RbNaAuBr4 (Pmmm)

This crystal was modelled from K2AuBr4 (P4/mmm) by replacing 50% of the K by Rb in an ordered pattern, then replacing K by Na.

We optimised the atoms and lattice with plane-wave r2SCAN in VASP, keeping the symmetry. For comparison we relaxed it with PBEsol (VASP) and the machine-learned potential MACE-MPA-0.

Computing times, on virtual CPUs of a shared Intel Xeon server
Method | k-points | One run
r2SCAN (VASP) | 5×5×8 | not given
r2SCAN (GPAW) | 5×5×8 | 5.2 min on 4 CPUs
PBEsol (VASP) | 5×5×8 | not given
MS-PBEl (VASP) | 5×5×8 | not given
MACE-MPA-0 | n/a | under 1 s on 1 CPU
One run is the wall time to compute the 7-atom cell from scratch, at fixed geometry with those k-points, plus any analysis of its bands, orbitals and charges, which differs between methods.

A machine-learned potential finds that this structure, once disturbed, distorts and gains at least 12 meV per atom. The formation energy's elemental references include the Br2 molecule. The density of states is a broadened average over interpolated bands, and can be 20% or more from the value at the Fermi level itself.

Property | Method and value
Formation energy (eV/atom) | r2SCAN gives −1.244, PBEsol gives −1.104, MACE-MPA-0 gives −1.150
Volume per atom (Å³) | r2SCAN gives 33.23, PBEsol gives 32.23, MACE-MPA-0 gives 35.99
Density of states at E_F (states/eV per atom) | r2SCAN gives 0.30, PBEsol gives 0.27

It has no band gap in r2SCAN, and the states at the Fermi level are mainly Br p and Au d. Local-orbital LDA in the program SIESTA disagrees on the volume per atom, giving 29.46 Å³. The hybrid HSE06 in the program VASP has no result, as it failed a test of convergence.

At 0 K, MACE-MPA-0 finds it unstable against strain.

The crystal is orthorhombic (Pmmm). Its primitive cell in extended XYZ format, in Å:
7
Lattice="7.2705 0 0 0 7.7882 0 0 0 4.1074" pbc="T T T"
Rb 0 3.894 2.054
Na 3.635 0 2.054
Br 1.876 1.764 0
Br 5.395 6.024 0
Br 5.395 1.764 0
Br 1.876 6.024 0
Au 0 0 0